Relaxed structures from a DFT study of Sc on In's site in In2O3 (Ia-3)

They can include metastable forms and reference structures, such as a clean host or a free molecule. Learned potentials proposed many of the starting structures, and made any amorphous part.

A periodic cell (In31O48Sc), relaxed in r2SCAN:
80
Lattice="0 0 -10.1568 0 10.1568 0 10.1568 0 0" pbc="T T T"
In 7.629 2.181 -10.151
O 3.665 1.345 -9.191
O 6.507 3.734 -9.19
O 1.423 6.435 -9.194
O 8.753 8.832 -9.236
O 9.234 1.402 -8.836
O 0.967 3.666 -8.813
O 6.047 6.506 -8.819
O 4.098 8.733 -8.82
O 1.322 9.234 -8.757
O 6.434 0.965 -8.735
O 3.736 4.111 -8.733
O 8.815 6.057 -8.736
In 5.082 2.54 -7.963
In 0.006 7.629 -7.978
In 2.878 0.002 -7.624
In 2.194 5.083 -7.619
In 7.275 5.081 -7.621
In 7.974 10.148 -7.633
In 0.001 2.536 -7.28
In 5.074 7.619 -7.278
O 1.345 0.968 -6.493
O 8.816 4.108 -6.508
O 3.736 6.048 -6.504
O 6.421 9.188 -6.512
O 4.111 1.425 -6.422
O 6.047 3.655 -6.422
O 0.968 6.509 -6.426
O 9.19 8.731 -6.437
O 8.732 1.339 -6.06
O 6.5 6.419 -6.051
O 3.649 8.817 -6.051
O 1.424 3.737 -6.047
In 5.077 0 -5.081
In 2.539 2.196 -5.076
In 7.618 2.881 -5.084
In 5.077 5.078 -5.081
In 10.155 5.079 -5.081
In 2.536 7.276 -5.078
In 7.614 7.96 -5.086
In -0.001 10.156 -5.082
O 6.505 1.339 -4.111
O 3.654 3.737 -4.111
O 8.729 6.42 -4.114
O 1.422 8.816 -4.102
O 3.733 0.969 -3.65
O 0.965 1.424 -3.724
O 9.187 3.648 -3.737
O 6.418 4.108 -3.657
O 1.339 6.048 -3.653
O 4.107 6.502 -3.74
O 6.044 8.731 -3.739
O 8.81 9.189 -3.669
In 5.08 2.538 -2.883
In 10.152 7.62 -2.881
In 2.18 0.007 -2.529
In 2.879 5.075 -2.541
In 7.96 5.074 -2.543
In 7.277 10.153 -2.538
In 10.147 2.527 -2.184
In 5.072 7.616 -2.198
O 8.832 0.923 -1.405
O 1.339 4.099 -1.426
O 6.419 6.045 -1.428
O 3.721 9.191 -1.428
O 6.056 1.423 -1.343
O 4.107 3.65 -1.342
O 9.188 6.49 -1.348
O 0.922 8.753 -1.327
O 8.731 3.722 -0.968
O 3.647 6.422 -0.972
O 6.489 8.811 -0.97
O 1.402 1.323 -0.925
Sc 0 0.001 -0.001
In 5.077 -0.001 -0.003
In 2.534 2.879 0.001
In 5.077 5.078 -0.003
In 10.155 5.078 -0.002
In 7.62 7.278 -0.005
In 2.526 7.975 -0.011

A periodic cell (In31O48Sc, charge +2), relaxed in r2SCAN:
80
Lattice="0 0 -10.1568 0 10.1568 0 10.1568 0 0" pbc="T T T"
In 5.098 0.024 -10.156
In 0.015 5.054 -10.152
In 7.637 7.31 -10.153
In 2.583 2.914 -10.128
In 5.122 5.076 -10.146
In 7.576 2.263 -10.045
In 2.744 7.846 -9.965
Sc 0.09 0.12 -9.894
O 3.694 1.347 -9.187
O 1.44 6.418 -9.183
O 8.787 8.872 -9.212
O 6.505 3.776 -9.139
O 9.178 1.482 -8.851
O 0.977 3.659 -8.795
O 8.822 6.043 -8.766
O 6.061 6.532 -8.811
O 4.198 8.77 -8.758
O 1.418 9.158 -8.83
O 6.426 0.987 -8.708
O 3.753 4.13 -8.713
In 0.001 7.589 -7.971
In 5.072 2.561 -7.916
In 2.927 0.012 -7.6
In 2.206 5.065 -7.578
In 7.284 5.105 -7.593
In 7.938 10.141 -7.599
In -0.001 2.572 -7.243
In 5.079 7.592 -7.228
O 1.339 0.945 -6.535
O 8.819 4.123 -6.493
O 3.731 6.046 -6.474
O 9.207 8.723 -6.465
O 6.399 9.181 -6.499
O 4.113 1.424 -6.395
O 6.058 3.652 -6.4
O 0.974 6.51 -6.406
O 8.743 1.343 -6.08
O 1.433 3.729 -6.023
O 6.485 6.395 -6.041
O 3.613 8.813 -6.022
In 2.566 2.2 -5.08
In 7.624 2.872 -5.08
In 0.004 5.071 -5.07
In 5.075 5.057 -5.063
In 7.583 7.931 -5.134
In 0.003 10.148 -5.102
In 5.064 10.144 -5.066
In 2.528 7.271 -5.036
O 6.512 1.319 -4.111
O 3.666 3.719 -4.087
O 8.684 6.383 -4.132
O 1.404 8.8 -3.961
O 0.99 1.432 -3.763
O 8.722 9.171 -3.818
O 9.205 3.632 -3.725
O 4.094 6.476 -3.72
O 5.987 8.685 -3.748
O 3.768 0.97 -3.601
O 6.435 4.094 -3.647
O 1.314 6.052 -3.624
In 10.031 7.612 -2.98
In 5.128 2.537 -2.872
In 7.236 10.069 -2.611
In 2.183 0.091 -2.521
In 7.97 5.046 -2.541
In 2.892 5.058 -2.543
In 0.102 2.566 -2.223
In 5.062 7.581 -2.199
O 0 9.507 -1.661
O 9.165 0.492 -1.604
O 1.375 4.112 -1.403
O 6.473 6.046 -1.411
O 3.557 9.135 -1.35
O 6.245 1.405 -1.344
O 4.163 3.628 -1.323
O 9.256 6.515 -1.347
O 8.773 3.594 -0.991
O 3.69 6.382 -0.956
O 6.444 8.811 -0.983
O 1.435 1.359 -0.881

A periodic cell (In31O48Sc), relaxed in r2SCAN:
80
Lattice="0 0 -10.1568 0 10.1568 0 10.1568 0 0" pbc="T T T"
In 0.007 0.002 -10.15
In 2.54 2.874 -10.152
In 2.546 7.968 -10.151
In 5.07 10.156 -10.15
O 6.499 3.734 -9.188
O 1.425 6.43 -9.189
O 8.737 8.817 -9.19
O 3.615 1.312 -9.149
O 9.185 1.424 -8.816
O 0.968 3.656 -8.816
O 6.045 6.502 -8.821
O 4.095 8.746 -8.806
O 6.413 0.97 -8.734
O 3.737 4.102 -8.733
O 8.816 6.05 -8.733
O 1.363 9.221 -8.705
In 5.073 2.535 -7.954
In 0.008 7.627 -7.964
In 7.957 -0.001 -7.62
In 2.194 5.078 -7.62
In 7.275 5.078 -7.62
Sc 2.887 10.155 -7.62
In 0.008 2.529 -7.275
In 5.072 7.621 -7.287
O 1.363 0.936 -6.534
O 8.817 4.106 -6.506
O 3.737 6.053 -6.507
O 6.412 9.185 -6.506
O 4.095 1.41 -6.435
O 6.045 3.653 -6.418
O 0.968 6.499 -6.424
O 9.185 8.731 -6.423
O 1.426 3.725 -6.051
O 6.499 6.422 -6.052
O 3.615 8.844 -6.091
O 8.738 1.338 -6.05
In 5.07 0 -5.09
In 2.546 2.187 -5.089
In 7.62 2.881 -5.082
In 0.001 5.077 -5.082
In 5.079 5.081 -5.079
In 2.539 7.282 -5.089
In 7.615 7.961 -5.08
In 0.008 10.153 -5.089
O 6.501 1.341 -4.115
O 3.654 3.737 -4.113
O 8.731 6.419 -4.113
O 1.425 8.813 -4.107
O 3.737 0.965 -3.659
O 0.971 1.423 -3.749
O 9.189 3.653 -3.739
O 6.42 4.11 -3.655
O 1.341 6.047 -3.659
O 4.107 6.509 -3.743
O 6.039 8.733 -3.742
O 8.815 9.188 -3.657
In 5.078 2.538 -2.887
In 0.001 7.617 -2.883
In 2.195 -0.001 -2.542
In 7.271 -0.001 -2.541
In 2.879 5.078 -2.542
In 7.963 5.078 -2.542
In 0 2.537 -2.2
In 5.077 7.617 -2.196
O 8.815 0.967 -1.425
O 1.341 4.108 -1.424
O 6.42 6.046 -1.428
O 3.737 9.191 -1.424
O 6.04 1.422 -1.34
O 4.106 3.647 -1.341
O 9.189 6.503 -1.344
O 0.971 8.732 -1.333
O 1.426 1.341 -0.976
O 8.731 3.736 -0.971
O 3.654 6.419 -0.97
O 6.501 8.814 -0.968
In 7.615 2.195 -0.003
In 0 5.079 -0.001
In 5.079 5.074 -0.004
In 7.619 7.274 -0.002

A periodic cell (In31O48Sc, charge +2), relaxed in r2SCAN:
80
Lattice="0 0 -10.1568 0 10.1568 0 10.1568 0 0" pbc="T T T"
In 7.636 7.278 -10.153
O 3.644 1.313 -9.168
O 6.505 3.737 -9.177
O 8.809 8.811 -9.172
O 1.407 6.583 -9.136
O 9.13 1.447 -8.855
O 0.977 3.713 -8.836
O 6.039 6.523 -8.827
O 3.991 8.715 -8.836
O 6.385 0.962 -8.724
O 3.736 4.109 -8.739
O 8.806 6.028 -8.735
O 1.144 9.634 -8.176
In 5.073 2.557 -7.954
In 10.069 7.555 -7.868
Sc 3.107 0 -7.617
In 7.942 0 -7.618
In 2.211 5.079 -7.618
In 7.258 5.078 -7.618
In 10.068 2.601 -7.369
In 5.071 7.6 -7.282
O 1.138 0.519 -7.061
O 8.806 4.128 -6.501
O 3.736 6.048 -6.497
O 6.384 9.195 -6.513
O 3.993 1.443 -6.401
O 6.039 3.634 -6.409
O 0.977 6.443 -6.401
O 9.129 8.709 -6.383
O 8.81 1.345 -6.065
O 1.408 3.572 -6.101
O 6.505 6.42 -6.059
O 3.643 8.844 -6.068
In 7.636 2.877 -5.083
In 0.011 5.046 -5.064
In 5.114 5.1 -5.069
In 2.556 7.273 -5.07
In 5.082 10.155 -5.053
In 2.617 2.275 -4.979
In 7.595 7.932 -5.048
In 10.099 10.1 -5.046
O 6.52 1.338 -4.13
O 3.701 3.783 -4.088
O 8.751 6.407 -4.104
O 1.425 8.813 -4.082
O 1.001 1.401 -3.851
O 9.214 3.634 -3.748
O 6.454 4.115 -3.66
O 1.358 6.037 -3.655
O 4.127 6.521 -3.742
O 6.057 8.737 -3.734
O 3.766 0.991 -3.627
O 8.819 9.156 -3.609
In 5.134 2.563 -2.871
In 0.018 7.602 -2.861
In 2.221 0 -2.54
In 7.275 0 -2.54
In 2.903 5.078 -2.54
In 7.987 5.078 -2.54
In 0.017 2.554 -2.219
In 5.133 7.593 -2.208
O 8.819 1 -1.471
O 3.766 9.165 -1.452
O 1.358 4.119 -1.425
O 6.454 6.042 -1.42
O 6.057 1.418 -1.345
O 4.127 3.636 -1.337
O 9.214 6.523 -1.332
O 1 8.754 -1.229
O 1.426 1.342 -0.996
O 8.752 3.75 -0.977
O 3.701 6.373 -0.992
O 6.52 8.817 -0.949
In 2.616 7.881 -0.101
In 5.083 0.001 -0.026
In 10.097 0.055 -0.035
In 7.595 2.225 -0.032
In 2.557 2.884 -0.01
In 0.011 5.11 -0.016
In 5.114 5.056 -0.01

A periodic cell (In63O96Sc), relaxed in r2SCAN:
160
Lattice="-10.1568 -10.1568 0 -10.1568 0 -10.1568 0 -10.1568 -10.1568" pbc="T T T"
O -11.578 -11.497 -19.345
O -14.267 -13.811 -18.972
O -16.577 -16.213 -18.888
In -13.039 -15.234 -17.773
In -12.352 -10.156 -17.774
In -15.236 -12.697 -17.429
In -10.15 -7.629 -17.429
O -16.578 -14.269 -16.66
O -13.894 -11.125 -16.66
O -8.794 -9.218 -16.688
O -16.221 -18.905 -16.59
O -14.267 -16.659 -16.574
O -11.125 -11.581 -16.577
O -18.889 -16.587 -16.205
O -13.812 -13.893 -16.202
O -11.578 -8.816 -16.203
In -12.696 -17.43 -15.234
In -15.235 -15.236 -15.234
In -17.775 -13.042 -15.235
In -12.695 -12.35 -15.235
In -10.149 -10.156 -15.244
In -7.614 -7.97 -15.243
O -13.814 -18.973 -14.27
O -16.661 -16.579 -14.269
O -11.581 -13.892 -14.266
O -8.73 -11.496 -14.265
O -13.81 -8.814 -14.264
O -11.123 -16.66 -13.894
O -16.204 -13.811 -13.893
O -14.267 -11.581 -13.892
O -9.187 -8.731 -13.9
O -11.127 -6.504 -13.894
O -13.893 -16.204 -13.809
O -18.974 -14.267 -13.811
O -8.813 -14.263 -13.813
O -11.497 -11.121 -13.813
O -6.42 -9.191 -13.813
In -15.236 -17.775 -13.043
In -10.156 -12.693 -13.041
In -17.431 -15.236 -12.697
In -12.35 -15.235 -12.696
In -13.042 -10.158 -12.693
In -7.963 -10.156 -12.696
In -2.885 -10.156 -12.697
In -12.353 -5.078 -12.696
In -10.156 -17.775 -12.35
In -15.236 -12.695 -12.351
In -5.08 -12.696 -12.352
In -10.157 -7.617 -12.354
O -11.496 -19.348 -11.579
O -8.813 -16.207 -11.578
O -13.893 -14.266 -11.583
O -16.577 -11.122 -11.58
O -6.421 -11.125 -11.581
O -11.501 -9.186 -11.58
O -8.817 -6.045 -11.581
O -11.123 -13.811 -11.499
O -19.343 -11.581 -11.492
O -9.189 -11.579 -11.497
O -14.274 -8.733 -11.494
O -4.111 -8.731 -11.499
O -6.048 -6.504 -11.499
O -11.127 -3.653 -11.499
O -11.581 -16.578 -11.126
O -16.661 -13.892 -11.124
O -6.503 -13.895 -11.126
O -13.814 -11.498 -11.121
O -3.654 -11.499 -11.127
O -8.735 -8.813 -11.127
O -11.583 -6.419 -11.125
In -15.235 -15.235 -10.159
In -10.155 -15.237 -10.156
In -12.695 -13.041 -10.159
In -7.618 -12.352 -10.157
In -17.77 -12.344 -10.151
In -15.243 -10.157 -10.15
In -10.159 -10.156 -10.156
In -5.079 -10.157 -10.157
In -12.7 -7.96 -10.157
In -2.539 -7.963 -10.157
In -7.62 -7.272 -10.156
In -15.236 -5.081 -10.156
In -10.158 -5.074 -10.156
In -12.695 -2.883 -10.156
In -7.617 -17.443 -10.149
In -10.149 0 -10.148
O -8.731 -13.895 -9.187
O -11.583 -11.498 -9.187
O -6.504 -8.814 -9.189
O -13.814 -6.422 -9.184
O -3.654 -6.42 -9.189
O -8.732 -3.727 -9.188
O -16.697 -8.847 -9.145
O -9.189 -16.663 -8.814
O -14.267 -13.81 -8.818
O -16.22 -11.566 -8.803
O -6.047 -11.582 -8.815
O -11.13 -8.732 -8.815
O -0.969 -8.734 -8.815
O -9.19 -6.498 -8.815
O -11.498 -14.267 -8.733
O -8.816 -11.126 -8.732
O -13.901 -9.187 -8.731
O -3.738 -9.188 -8.732
O -6.421 -6.044 -8.732
O -11.497 -4.106 -8.729
O -8.793 -0.94 -8.705
In -10.158 -12.697 -7.962
In -15.24 -7.621 -7.952
In -5.079 -7.617 -7.962
In -10.15 -2.529 -7.963
In -7.963 -15.24 -7.618
Sc -17.432 -10.157 -7.618
In -12.355 -10.156 -7.617
In -7.274 -10.156 -7.618
In -7.963 -5.074 -7.617
In -2.883 -5.078 -7.617
In -10.157 -7.617 -7.274
In -5.084 -2.537 -7.283
O -13.901 -11.127 -6.505
O -8.816 -9.188 -6.503
O -1.34 -6.052 -6.506
O -11.498 -6.047 -6.502
O -6.42 -4.101 -6.503
O -9.189 -13.814 -6.42
O -11.129 -11.582 -6.42
O -6.048 -8.732 -6.42
O -4.111 -6.501 -6.42
O -9.188 -3.649 -6.42
O -3.658 -3.734 -6.05
O -6.541 -1.31 -6.091
O -6.504 -11.499 -6.047
O -11.584 -8.816 -6.047
O -8.732 -6.419 -6.048
In -12.699 -12.353 -5.079
In -10.159 -10.157 -5.079
In -5.079 -10.156 -5.078
In -7.619 -7.961 -5.078
In -2.54 -7.274 -5.081
In -10.155 -5.076 -5.078
In -5.079 -5.076 -5.079
In -0.001 -5.082 -5.079
In -7.615 -2.871 -5.084
In -5.087 0 -5.086
O -8.734 -11.499 -4.109
O -6.503 -6.418 -4.11
O -1.425 -3.737 -4.11
O -11.501 -11.126 -3.655
O -6.421 -9.188 -3.654
O -9.19 -8.733 -3.738
O -3.738 -6.046 -3.655
O -6.049 -3.65 -3.74
O -4.116 -1.422 -3.741
In -10.158 -12.695 -2.881
In -5.079 -7.617 -2.883
In -7.963 -10.157 -2.54
In -7.276 -5.079 -2.54
O -3.738 -4.11 -1.424
O -6.05 -6.508 -1.338
O -8.73 -8.817 -0.971

A periodic cell (In63O96Sc, charge +2), relaxed in r2SCAN:
160
Lattice="-10.1568 -10.1568 0 -10.1568 0 -10.1568 0 -10.1568 -10.1568" pbc="T T T"
O -11.524 -11.506 -19.329
O -14.271 -13.815 -18.973
O -16.579 -16.23 -18.894
O -9.018 -10.677 -18.329
In -13.058 -15.253 -17.773
In -12.396 -10.158 -17.775
In -10.259 -7.567 -17.514
In -15.261 -12.702 -17.44
O -9.021 -9.64 -17.219
O -16.592 -14.291 -16.658
O -13.921 -11.13 -16.662
O -16.327 -18.872 -16.562
O -14.285 -16.685 -16.568
O -11.2 -11.6 -16.55
O -18.923 -16.743 -16.25
O -13.825 -13.9 -16.217
O -11.525 -8.808 -16.22
In -12.689 -17.438 -15.238
In -15.221 -15.221 -15.235
In -17.784 -13.049 -15.228
In -12.743 -12.375 -15.211
In -10.232 -10.209 -15.217
In -5.07 -10.161 -15.205
In -10.165 -5.099 -15.229
In -7.555 -7.891 -15.145
O -13.816 -18.973 -14.267
O -11.585 -13.898 -14.267
O -8.746 -11.485 -14.3
O -13.804 -8.821 -14.283
O -16.633 -16.54 -14.243
O -9.179 -8.748 -14.026
O -11.124 -16.666 -13.897
O -16.203 -13.806 -13.897
O -14.278 -11.568 -13.894
O -11.121 -6.52 -13.904
O -13.884 -16.201 -13.815
O -18.978 -14.285 -13.811
O -8.808 -14.256 -13.812
O -11.519 -11.146 -13.79
O -6.408 -9.173 -13.793
In -15.202 -17.758 -13.019
In -10.157 -12.708 -13.037
In -17.429 -15.236 -12.696
In -12.343 -15.236 -12.696
In -7.956 -10.175 -12.714
In -2.887 -10.166 -12.696
In -13.046 -10.148 -12.695
In -12.356 -5.079 -12.695
In -10.156 -17.762 -12.355
In -15.202 -12.714 -12.373
In -10.156 -7.614 -12.375
In -5.075 -12.701 -12.343
O -11.516 -19.325 -11.602
O -8.808 -16.214 -11.58
O -13.883 -14.27 -11.577
O -16.563 -11.14 -11.599
O -6.419 -11.13 -11.591
O -11.491 -9.176 -11.603
O -8.822 -6.028 -11.581
O -11.123 -13.807 -11.496
O -9.184 -11.577 -11.514
O -14.264 -8.725 -11.501
O -4.119 -8.744 -11.497
O -6.046 -6.509 -11.495
O -11.12 -3.639 -11.488
O -19.331 -11.565 -11.367
O -8.736 -8.801 -11.19
O -11.585 -16.573 -11.125
O -16.632 -13.932 -11.149
O -6.503 -13.9 -11.125
O -13.817 -11.498 -11.124
O -3.647 -11.492 -11.108
O -11.578 -6.411 -11.136
In -7.608 -17.441 -10.16
In -10.155 -15.226 -10.169
In -12.688 -13.033 -10.156
In -17.708 -12.422 -10.248
In -7.623 -12.357 -10.16
In -15.227 -10.152 -10.186
In -10.159 -10.156 -10.172
In -5.098 -10.157 -10.152
In -0.073 -10.106 -10.175
In -12.691 -7.954 -10.164
In -2.583 -7.94 -10.18
In -7.628 -7.264 -10.163
In -10.163 -5.057 -10.161
In -5.063 -5.094 -10.158
In -12.704 -2.882 -10.155
O -8.733 -13.897 -9.184
O -11.582 -11.491 -9.186
O -16.662 -8.855 -9.165
O -6.528 -8.805 -9.191
O -13.814 -6.426 -9.19
O -3.666 -6.414 -9.176
O -8.764 -3.569 -9.142
O -9.194 -16.66 -8.83
O -14.285 -13.785 -8.825
O -16.326 -11.598 -8.829
O -6.063 -11.58 -8.818
O -11.127 -8.722 -8.828
O -1.042 -8.716 -8.842
O -9.191 -6.442 -8.818
O -11.504 -14.27 -8.731
O -8.829 -11.125 -8.741
O -13.921 -9.199 -8.722
O -3.763 -9.184 -8.73
O -6.435 -6.023 -8.735
O -11.517 -4.123 -8.734
In -10.159 -12.704 -7.957
In -15.234 -7.607 -7.963
In -5.103 -7.611 -7.953
In -10.257 -2.591 -7.878
In -7.961 -15.256 -7.631
Sc -17.216 -10.158 -7.616
In -12.348 -10.157 -7.617
In -7.293 -10.156 -7.619
In -7.959 -5.057 -7.603
In -2.9 -5.06 -7.619
In -10.159 -7.611 -7.279
In -5.076 -2.551 -7.273
O -13.921 -11.114 -6.513
O -8.829 -9.189 -6.495
O -11.505 -6.045 -6.505
O -1.361 -6.034 -6.501
O -6.422 -4.083 -6.498
O -9.192 -13.871 -6.416
O -11.126 -11.593 -6.408
O -6.065 -8.734 -6.419
O -4.114 -6.497 -6.42
O -9.194 -3.654 -6.405
O -8.734 -6.417 -6.052
O -6.504 -1.304 -6.068
O -6.53 -11.509 -6.047
O -11.583 -8.824 -6.049
O -3.656 -3.73 -6.045
In -12.689 -12.36 -5.072
In -10.158 -10.158 -5.064
In -5.1 -10.156 -5.085
In -7.624 -7.956 -5.076
In -2.549 -7.276 -5.081
In -10.156 -5.088 -5.066
In -5.078 -5.075 -5.072
In -7.608 -2.873 -5.073
O -6.502 -6.413 -4.112
O -1.421 -3.746 -4.098
O -8.734 -11.512 -4.046
O -9.184 -8.736 -3.722
O -3.733 -6.047 -3.656
O -6.047 -3.642 -3.74
O -4.104 -1.431 -3.733
O -11.489 -11.137 -3.632
O -6.419 -9.182 -3.645
In -10.155 -12.699 -2.859
In -5.075 -7.612 -2.892
In -7.954 -10.137 -2.522
In -7.271 -5.079 -2.54
O -3.733 -4.109 -1.422
O -6.047 -6.516 -1.338
O -8.745 -8.828 -0.935
In -5.079 -5.082 -0.006

A periodic cell (In31O48Sc, charge +2), relaxed in HSE06:
80
Lattice="0 0 -10.1568 0 10.1568 0 10.1568 0 0" pbc="T T T"
In 7.629 7.284 -10.151
O 3.661 1.319 -9.172
O 6.494 3.741 -9.18
O 8.815 8.818 -9.166
O 1.403 6.601 -9.134
O 9.129 1.458 -8.857
O 0.968 3.731 -8.832
O 6.038 6.519 -8.817
O 3.986 8.725 -8.83
O 6.393 0.963 -8.723
O 3.726 4.107 -8.742
O 8.798 6.038 -8.737
O 1.162 9.657 -8.161
In 5.072 2.555 -7.963
In 10.069 7.549 -7.877
Sc 3.108 0 -7.618
In 7.946 0 -7.618
In 2.204 5.079 -7.619
In 7.25 5.078 -7.619
In 10.068 2.608 -7.359
In 5.071 7.601 -7.274
O 1.163 0.498 -7.076
O 8.797 4.12 -6.499
O 3.727 6.05 -6.495
O 6.392 9.192 -6.513
O 3.987 1.432 -6.407
O 6.038 3.637 -6.419
O 0.968 6.425 -6.404
O 9.13 8.697 -6.38
O 8.816 1.338 -6.07
O 1.403 3.556 -6.103
O 6.494 6.415 -6.057
O 3.66 8.838 -6.064
In 7.629 2.872 -5.086
In 0.005 5.046 -5.06
In 5.105 5.092 -5.07
In 2.555 7.271 -5.068
In 7.597 7.926 -5.053
In 5.089 10.148 -5.054
In 2.622 2.267 -4.984
In 10.098 10.095 -5.042
O 6.518 1.334 -4.126
O 3.696 3.778 -4.081
O 8.747 6.403 -4.093
O 1.42 8.803 -4.068
O 1.011 1.392 -3.865
O 9.209 3.634 -3.75
O 6.45 4.101 -3.664
O 1.359 6.038 -3.66
O 4.126 6.515 -3.744
O 6.073 8.738 -3.735
O 3.772 0.991 -3.629
O 8.825 9.154 -3.614
In 5.132 2.558 -2.865
In 0.018 7.6 -2.859
In 2.225 0 -2.54
In 7.282 0 -2.54
In 2.902 5.078 -2.539
In 7.976 5.078 -2.539
In 0.017 2.556 -2.221
In 5.13 7.599 -2.214
O 8.825 1.001 -1.466
O 3.771 9.167 -1.451
O 1.358 4.117 -1.42
O 6.45 6.055 -1.417
O 6.073 1.417 -1.345
O 4.127 3.641 -1.336
O 9.21 6.523 -1.33
O 1.011 8.765 -1.215
O 1.42 1.354 -1.011
O 8.748 3.753 -0.986
O 3.697 6.378 -0.999
O 6.518 8.822 -0.954
In 2.622 7.889 -0.096
In 5.089 0.008 -0.026
In 10.098 0.061 -0.038
In 7.597 2.231 -0.026
In 2.556 2.886 -0.012
In 0.005 5.11 -0.02
In 5.106 5.064 -0.009

A periodic cell (In31O48Sc), relaxed in HSE06:
80
Lattice="0 0 -10.1568 0 10.1568 0 10.1568 0 0" pbc="T T T"
In 0.007 0.002 -10.15
In 2.54 2.872 -10.152
In 2.546 7.966 -10.151
In 5.07 10.156 -10.15
O 6.497 3.733 -9.185
O 1.423 6.431 -9.186
O 8.739 8.816 -9.188
O 3.617 1.312 -9.147
O 9.183 1.422 -8.815
O 0.97 3.658 -8.815
O 6.048 6.5 -8.821
O 4.092 8.748 -8.805
O 6.414 0.973 -8.736
O 3.736 4.1 -8.735
O 8.816 6.053 -8.736
O 1.363 9.218 -8.707
In 5.073 2.535 -7.952
In 0.008 7.627 -7.962
In 7.955 -0.001 -7.62
In 2.196 5.078 -7.62
In 7.277 5.078 -7.62
Sc 2.886 10.155 -7.62
In 0.008 2.529 -7.277
In 5.072 7.621 -7.289
O 1.364 0.938 -6.532
O 8.816 4.103 -6.504
O 3.737 6.056 -6.505
O 6.413 9.182 -6.504
O 4.093 1.408 -6.436
O 6.047 3.655 -6.419
O 0.971 6.497 -6.425
O 9.182 8.733 -6.424
O 8.74 1.339 -6.052
O 1.425 3.724 -6.053
O 6.497 6.422 -6.054
O 3.617 8.843 -6.093
In 5.07 0 -5.09
In 2.546 2.188 -5.089
In 7.62 2.879 -5.082
In 0.001 5.077 -5.082
In 5.079 5.081 -5.079
In 2.539 7.284 -5.089
In 7.615 7.96 -5.08
In 0.008 10.153 -5.089
O 6.499 1.342 -4.112
O 3.656 3.736 -4.111
O 8.733 6.42 -4.111
O 1.423 8.813 -4.104
O 3.736 0.967 -3.661
O 0.973 1.421 -3.748
O 9.186 3.655 -3.739
O 6.421 4.107 -3.657
O 1.342 6.05 -3.662
O 4.104 6.507 -3.742
O 6.042 8.735 -3.742
O 8.814 9.185 -3.659
In 5.078 2.538 -2.885
In 0.001 7.617 -2.882
In 2.197 -0.001 -2.542
In 7.272 -0.001 -2.541
In 2.877 5.078 -2.542
In 7.961 5.078 -2.542
In 0 2.537 -2.202
In 5.077 7.617 -2.197
O 8.814 0.97 -1.423
O 1.341 4.105 -1.422
O 6.421 6.048 -1.427
O 3.736 9.188 -1.422
O 6.042 1.419 -1.341
O 4.104 3.649 -1.342
O 9.187 6.501 -1.345
O 0.973 8.733 -1.334
O 1.424 1.342 -0.978
O 8.733 3.736 -0.974
O 3.656 6.419 -0.973
O 6.499 8.813 -0.97
In 7.615 2.197 -0.003
In 0 5.079 -0.001
In 5.079 5.074 -0.004
In 7.619 7.275 -0.002

A periodic cell (In31O48Sc, charge +1, net moment 1 μB), relaxed in HSE06:
80
Lattice="0 0 -10.1568 0 10.1568 0 10.1568 0 0" pbc="T T T"
O 3.636 1.316 -9.151
O 6.498 3.736 -9.189
O 1.406 6.525 -9.168
O 8.764 8.808 -9.183
O 9.172 1.425 -8.836
O 0.97 3.698 -8.821
O 6.033 6.512 -8.825
O 3.992 8.74 -8.813
O 6.407 0.964 -8.744
O 3.731 4.106 -8.743
O 8.797 6.035 -8.748
O 1.29 9.338 -8.511
In 5.08 2.549 -7.966
In 10.086 7.564 -7.917
Sc 2.994 0.035 -7.573
In 7.951 0.001 -7.622
In 2.199 5.079 -7.617
In 7.263 5.072 -7.618
In 10.148 2.538 -7.3
In 5.065 7.609 -7.283
O 1.339 0.863 -6.628
O 8.816 4.103 -6.51
O 3.729 6.057 -6.504
O 6.404 9.18 -6.517
O 4.093 1.424 -6.421
O 6.047 3.65 -6.427
O 0.967 6.471 -6.419
O 9.163 8.724 -6.413
O 8.752 1.337 -6.064
O 1.42 3.681 -6.068
O 6.496 6.418 -6.061
O 3.644 8.843 -6.076
In 2.556 2.194 -5.077
In 7.622 2.878 -5.088
In 0.003 5.06 -5.076
In 5.085 5.077 -5.083
In 2.544 7.28 -5.08
In 7.612 7.945 -5.074
In 10.153 10.14 -5.086
In 5.09 10.152 -5.072
O 6.507 1.338 -4.118
O 3.664 3.733 -4.117
O 8.742 6.414 -4.109
O 1.424 8.808 -4.078
O 0.984 1.414 -3.777
O 3.743 0.967 -3.663
O 9.192 3.647 -3.745
O 6.427 4.103 -3.666
O 1.348 6.045 -3.663
O 4.111 6.5 -3.75
O 6.06 8.731 -3.743
O 8.824 9.177 -3.649
In 5.09 2.54 -2.891
In 0.006 7.611 -2.877
In 2.888 5.058 -2.56
In 2.208 0.005 -2.541
In 7.966 5.074 -2.549
In 7.271 10.154 -2.549
In 0.008 2.548 -2.213
In 5.104 7.599 -2.218
O 8.807 0.986 -1.45
O 1.349 4.108 -1.42
O 6.432 6.045 -1.427
O 3.749 9.171 -1.441
O 6.046 1.414 -1.35
O 4.107 3.638 -1.346
O 9.195 6.509 -1.344
O 0.992 8.737 -1.264
O 1.415 1.338 -0.982
O 8.74 3.739 -0.981
O 3.677 6.389 -1
O 6.495 8.814 -0.965
In 2.594 7.907 -0.068
In 5.067 0.005 -0.015
In 10.106 0.025 -0.038
In 7.604 2.207 -0.019
In 2.542 2.877 0.001
In -0.001 5.088 -0.016
In 5.091 5.061 -0.015
In 7.614 7.273 -0.008
